Tetragonal TaTiRu3Co3 from first principles

TaTiRu3Co3 was derived from TaNbRu3Co3 (P-4m2; itself made from NbRu3 by substitution) by replacing Nb by Ti.

Method
We optimised the atoms and lattice with plane-wave r2SCAN in VASP, keeping the symmetry. For comparison we relaxed it with PBEsol (GPAW) and the machine-learned potential SevenNet-0.

Computing times, on virtual CPUs of a shared Intel Xeon server
Method | k-points | One run
r2SCAN (VASP) | 9×9×5 | not given
r2SCAN (GPAW) | 9×9×5 | 2.1 min on 8 CPUs
PBEsol (GPAW) | 9×9×5 | 1.8 min on 4 CPUs
r2SCAN+rVV10 (VASP) | 9×9×5 | not given
SevenNet-0 | n/a | under 1 s on 1 CPU
One run is the wall time to compute the 8-atom cell from scratch, at fixed geometry with those k-points, plus any analysis of its bands, orbitals and charges, which differs between methods.

The properties listed below are for a state with no moment on Co. The density of states is a broadened average over interpolated bands, and can be 20% or more from the value at the Fermi level itself.

Structure
The crystal is tetragonal, P-4m2 (No. 115), with a = 3.728 Å, c = 7.445 Å. Its sites are Co 2g (0, 1/2, 0.256), 1c (1/2, 1/2, 1/2); Ti 1a (0, 0, 0); Ru 1b (1/2, 1/2, 0), 2g (1/2, 0, 0.252); Ta 1d (0, 0, 1/2).

Properties
Formation energy (eV/atom): r2SCAN gives −0.134, PBEsol gives −0.223, SevenNet-0 gives −0.220
Volume per atom (Å³): r2SCAN gives 12.93, PBEsol gives 12.75, SevenNet-0 gives 13.35
Bulk modulus (GPa): SevenNet-0 gives 217
Density of states at E_F (states/eV per atom): r2SCAN gives 1.13, PBEsol gives 1.21

It has no band gap in r2SCAN, and the states at the Fermi level are mainly Co d and Ru d.

Stability
At 0 K, SevenNet-0 finds no imaginary vibration in a supercell of 32 atoms.